Relaxed structures: LiAgAl2S4

In LiAgAl2S4, every Ag atom was replaced by Na, K or Au. Each began in the structure of LiAgAl2S4, and the atoms and the lattice relaxed within its symmetry.

LiAgAl2S4 (I-4), relaxed in vdW-DF-cx (SIESTA):
{"group": "I-4", "cell": {"a": 5.669, "c": 10.254}, "sites": [["Ag", "2d", 0, 0.5, 0.75], ["Al", "2b", 0, 0, 0.5], ["Al", "2c", 0, 0.5, 0.25], ["Li", "2a", 0, 0, 0], ["S", "8g", 0.2191, 0.2579, 0.3796]]}

LiNaAl2S4 (I-4), relaxed in PBEsol (our DFT code):
{"group": "I-4", "cell": {"a": 5.96, "c": 9.515}, "sites": [["Al", "2b", 0, 0, 0.5], ["Al", "2c", 0, 0.5, 0.25], ["Li", "2a", 0, 0, 0], ["Na", "2d", 0, 0.5, 0.75], ["S", "8g", 0.2024, 0.2633, 0.384]]}

LiNaAl2S4 (I-4), relaxed in vdW-DF-cx (SIESTA) (doubtful: it relaxed to a cell whose proportions differ from the given one's by over 8%):
{"group": "I-4", "cell": {"a": 6.124, "c": 9.109}, "sites": [["Al", "2b", 0, 0, 0.5], ["Al", "2c", 0, 0.5, 0.25], ["Li", "2a", 0, 0, 0], ["Na", "2d", 0, 0.5, 0.75], ["S", "8g", 0.2028, 0.2634, 0.3852]]}

LiKAl2S4 (I-4), relaxed in PBEsol (our DFT code):
{"group": "I-4", "cell": {"a": 6.363, "c": 8.75}, "sites": [["Al", "2b", 0, 0, 0.5], ["Al", "2c", 0, 0.5, 0.25], ["K", "2d", 0, 0.5, 0.75], ["Li", "2a", 0, 0, 0], ["S", "8g", 0.1822, 0.274, 0.3966]]}

LiKAl2S4 (I-4), relaxed in vdW-DF-cx (SIESTA):
{"group": "I-4", "cell": {"a": 6.473, "c": 8.482}, "sites": [["Al", "2b", 0, 0, 0.5], ["Al", "2c", 0, 0.5, 0.25], ["K", "2d", 0, 0.5, 0.75], ["Li", "2a", 0, 0, 0], ["S", "8g", 0.1845, 0.2749, 0.399]]}

LiAuAl2S4 (I-4), relaxed in PBEsol (our DFT code):
{"group": "I-4", "cell": {"a": 5.533, "c": 10.397}, "sites": [["Al", "2b", 0, 0, 0.5], ["Al", "2c", 0, 0.5, 0.25], ["Au", "2d", 0, 0.5, 0.75], ["Li", "2a", 0, 0, 0], ["S", "8g", 0.222, 0.2563, 0.3784]]}

LiAuAl2S4 (I-4), relaxed in r2SCAN+D3(BJ) (our DFT code):
{"group": "I-4", "cell": {"a": 5.548, "c": 10.342}, "sites": [["Al", "2b", 0, 0, 0.5], ["Al", "2c", 0, 0.5, 0.25], ["Au", "2d", 0, 0.5, 0.75], ["Li", "2a", 0, 0, 0], ["S", "8g", 0.2185, 0.258, 0.3793]]}

LiAuAl2S4 (I-4), relaxed in vdW-DF-cx (SIESTA):
{"group": "I-4", "cell": {"a": 5.608, "c": 10.402}, "sites": [["Al", "2b", 0, 0, 0.5], ["Al", "2c", 0, 0.5, 0.25], ["Au", "2d", 0, 0.5, 0.75], ["Li", "2a", 0, 0, 0], ["S", "8g", 0.221, 0.2585, 0.3796]]}

LiNaAl2S4 (I-4), held on the lattice of LiAgAl2S4, relaxed in r2SCAN (our DFT code):
{"group": "I-4", "cell": {"a": 5.653, "c": 10.279}, "sites": [["Al", "2b", 0, 0, 0.5], ["Al", "2c", 0, 0.5, 0.25], ["Li", "2a", 0, 0, 0], ["Na", "2d", 0, 0.5, 0.75], ["S", "8g", 0.2078, 0.2638, 0.3827]]}

LiNaAl2S4 (I-4), held on the lattice of LiAgAl2S4, relaxed in PBEsol (our DFT code):
{"group": "I-4", "cell": {"a": 5.587, "c": 10.303}, "sites": [["Al", "2b", 0, 0, 0.5], ["Al", "2c", 0, 0.5, 0.25], ["Li", "2a", 0, 0, 0], ["Na", "2d", 0, 0.5, 0.75], ["S", "8g", 0.2117, 0.2656, 0.3836]]}

LiNaAl2S4 (I-4), held on the lattice of LiAgAl2S4, relaxed in vdW-DF-cx (SIESTA):
{"group": "I-4", "cell": {"a": 5.669, "c": 10.255}, "sites": [["Al", "2b", 0, 0, 0.5], ["Al", "2c", 0, 0.5, 0.25], ["Li", "2a", 0, 0, 0], ["Na", "2d", 0, 0.5, 0.75], ["S", "8g", 0.2122, 0.2655, 0.3837]]}
